Relaxed structures: LiCaGaAs2

Biaxial strain was applied to LiCaGaAs2 in the (0001) plane. Positive strain is tensile. Indices refer to the conventional cell of the ordered crystal (P3m1). The atoms and the rest of the lattice relaxed, so that the only stress is the imposed one.

LiCaGaAs2 (P3m1), -1.2% biaxial strain in the (0001) plane, relaxed in PBEsol (Quantum ESPRESSO):
{"group": "P3m1", "cell": {"a": 4.108, "c": 6.995}, "sites": [["As", "1b", "1/3", "2/3", 0.2537], ["As", "1c", "2/3", "1/3", 0.7429], ["Ca", "1a", 0, 0, 0.9711], ["Ga", "1c", "2/3", "1/3", 0.3971], ["Li", "1b", "1/3", "2/3", 0.6353]]}

LiCaGaAs2 (P3m1), -2.4% biaxial strain in the (0001) plane, relaxed in PBEsol (Quantum ESPRESSO):
{"group": "P3m1", "cell": {"a": 4.058, "c": 7.042}, "sites": [["As", "1b", "1/3", "2/3", 0.2548], ["As", "1c", "2/3", "1/3", 0.7421], ["Ca", "1a", 0, 0, 0.9711], ["Ga", "1c", "2/3", "1/3", 0.3984], ["Li", "1b", "1/3", "2/3", 0.6337]]}

LiCaGaAs2 (P3m1), -3.6% biaxial strain in the (0001) plane, relaxed in PBEsol (Quantum ESPRESSO):
{"group": "P3m1", "cell": {"a": 4.008, "c": 7.09}, "sites": [["As", "1b", "1/3", "2/3", 0.2557], ["As", "1c", "2/3", "1/3", 0.7414], ["Ca", "1a", 0, 0, 0.9711], ["Ga", "1c", "2/3", "1/3", 0.3998], ["Li", "1b", "1/3", "2/3", 0.632]]}

LiCaGaAs2 (P3m1), -3.6% biaxial strain in the (0001) plane, other dimensions held, relaxed in PBEsol (Quantum ESPRESSO):
{"group": "P3m1", "cell": {"a": 4.008, "c": 6.948}, "sites": [["As", "1b", "1/3", "2/3", 0.2527], ["As", "1c", "2/3", "1/3", 0.7432], ["Ca", "1a", 0, 0, 0.9736], ["Ga", "1c", "2/3", "1/3", 0.3978], ["Li", "1b", "1/3", "2/3", 0.6328]]}
